Crystal record: Nb2V3Ru3 (Cmmm)

This crystal was built from V5Ru3 (Cmmm) by replacing 40% of the V by Nb in an ordered pattern.

Structure relaxed by r2SCAN in the program VASP. Relaxed separately: PBEsol (VASP) and the machine-learned potential PET-OMat-S.

Computing times, on virtual CPUs of a shared Intel Xeon server
Method | k-points | One run
r2SCAN (VASP) | 8×8×9 | not given
r2SCAN (GPAW) | 8×8×9 | 4.7 min on 8 CPUs
PBEsol (VASP) | 8×8×9 | not given
MS-PBEl (VASP) | 8×8×9 | not given
PET-OMat-S | n/a | under 1 s on 1 CPU
One run is the wall time to compute the 8-atom cell from scratch, at fixed geometry with those k-points, plus any analysis of its bands, orbitals and charges, which differs between methods.

The density of states is a broadened average over interpolated bands, and can be 20% or more from the value at the Fermi level itself.

data_Nb2V3Ru3
_symmetry_space_group_name_H-M 'Cmmm'
_symmetry_Int_Tables_number 65
_cell_length_a 6.168
_cell_length_b 8.669
_cell_length_c 4.346
_cell_angle_alpha 90
_cell_angle_beta 90
_cell_angle_gamma 90
loop_
_atom_site_label
_atom_site_fract_x
_atom_site_fract_y
_atom_site_fract_z
V1 0 0 0
Nb1 0.25 0.25 0
V2 0.2412 0 0.5
Ru1 0 0.5 0
Ru2 0 0.2531 0.5

Method | Formation energy (eV/atom) | Volume per atom (Å³) | Bulk modulus (GPa) | Density of states within 0.4 eV of E_F (states/eV per atom)
r2SCAN | −0.294 | 14.52 | n/a | 0.90
PBEsol | −0.233 | 14.22 | n/a | 0.97
PET-OMat-S | −0.217 | 14.81 | 222 | n/a

It has no band gap in r2SCAN, and the states at the Fermi level are mainly V d and Ru d.

At 0 K, PET-OMat-S finds no imaginary vibration in a supercell of 64 atoms.